Relaxed structures: MnVO2S2

In MnVO2S2 at 8 GPa, every V atom was replaced by P, Nb or Ta. Each began in the structure of MnVO2S2, and the atoms and the lattice relaxed at 8 GPa within its symmetry.

MnVO2S2 (Pm), at 8 GPa, spin-polarized, relaxed in r2SCAN (GPAW) (doubtful):
{"group": "Pm", "cell": {"a": 4.986, "b": 3.053, "c": 5.047, "beta": 90.51}, "sites": [["Mn", "1a", 0.0558, 0, 0.0117], ["O", "1a", 0.2795, 0, 0.3396], ["O", "1b", 0.2382, 0.5, 0.8285], ["S", "1a", 0.7487, 0, 0.6423], ["S", "1b", 0.7587, 0.5, 0.1535], ["V", "1b", 0.419, 0.5, 0.5244]]}

MnVO2S2 (Pm), at 8 GPa, spin-polarized, relaxed in PW91 (SIESTA) (doubtful):
{"group": "Pm", "cell": {"a": 4.949, "b": 3.019, "c": 5.105, "beta": 90.5}, "sites": [["Mn", "1a", 0.0536, 0, 0.0136], ["O", "1a", 0.2743, 0, 0.3406], ["O", "1b", 0.2429, 0.5, 0.8313], ["S", "1a", 0.757, 0, 0.6387], ["S", "1b", 0.7526, 0.5, 0.1496], ["V", "1b", 0.4196, 0.5, 0.5262]]}

MnPO2S2 (Pm), at 8 GPa, spin-polarized, relaxed in PBEsol (VASP):
{"group": "Pm", "cell": {"a": 4.79, "b": 2.831, "c": 5.361, "beta": 109.04}, "sites": [["Mn", "1a", 0.1217, 0, 0.9788], ["O", "1a", 0.4052, 0, 0.717], ["O", "1b", 0.855, 0.5, 0.729], ["P", "1b", 0.5103, 0.5, 0.5627], ["S", "1a", 0.5595, 0, 0.2628], ["S", "1b", 0.0483, 0.5, 0.2498]]}

MnNbO2S2 (Pm), at 8 GPa, spin-polarized, relaxed in PBEsol (VASP):
{"group": "Pm", "cell": {"a": 5.004, "b": 3.032, "c": 5.18, "beta": 90.26}, "sites": [["Mn", "1a", 0.042, 0, 0.0132], ["Nb", "1b", 0.4256, 0.5, 0.5268], ["O", "1a", 0.2642, 0, 0.3167], ["O", "1b", 0.2348, 0.5, 0.8386], ["S", "1a", 0.7681, 0, 0.6523], ["S", "1b", 0.7653, 0.5, 0.1524]]}

MnNbO2S2 (Pm), at 8 GPa, spin-polarized, relaxed in PW91 (SIESTA) (doubtful):
{"group": "Pm", "cell": {"a": 5.055, "b": 3.147, "c": 5.316, "beta": 90.67}, "sites": [["Mn", "1a", 0.9486, 0, 0.0128], ["Nb", "1b", 0.576, 0.5, 0.5229], ["O", "1a", 0.7287, 0, 0.334], ["O", "1b", 0.7654, 0.5, 0.8351], ["S", "1a", 0.2409, 0, 0.6459], ["S", "1b", 0.2404, 0.5, 0.1492]]}

MnTaO2S2 (Pm), at 8 GPa, spin-polarized, relaxed in PBEsol (VASP):
{"group": "Pm", "cell": {"a": 5.003, "b": 3.064, "c": 5.217, "beta": 90.31}, "sites": [["Mn", "1a", 0.9584, 0, 0.0118], ["O", "1a", 0.7331, 0, 0.3262], ["O", "1b", 0.7667, 0.5, 0.8339], ["S", "1a", 0.2353, 0, 0.652], ["S", "1b", 0.2344, 0.5, 0.1535], ["Ta", "1b", 0.572, 0.5, 0.5227]]}

MnTaO2S2 (Pm), at 8 GPa, spin-polarized, relaxed in r2SCAN (GPAW) (doubtful):
{"group": "Pm", "cell": {"a": 5.113, "b": 3.223, "c": 5.326, "beta": 91.41}, "sites": [["Mn", "1a", 0.9568, 0, 0.9935], ["O", "1a", 0.7078, 0, 0.3407], ["O", "1b", 0.7784, 0.5, 0.8113], ["S", "1a", 0.2697, 0, 0.6629], ["S", "1b", 0.2055, 0.5, 0.1823], ["Ta", "1b", 0.5818, 0.5, 0.5094]]}

MnTaO2S2 (Pm), at 8 GPa, spin-polarized, relaxed in PW91 (SIESTA) (doubtful):
{"group": "Pm", "cell": {"a": 5.046, "b": 3.203, "c": 5.366, "beta": 91.24}, "sites": [["Mn", "1a", 0.9521, 0, 0.0041], ["O", "1a", 0.7219, 0, 0.3488], ["O", "1b", 0.7668, 0.5, 0.8249], ["S", "1a", 0.2487, 0, 0.6488], ["S", "1b", 0.2337, 0.5, 0.1568], ["Ta", "1b", 0.5768, 0.5, 0.5166]]}
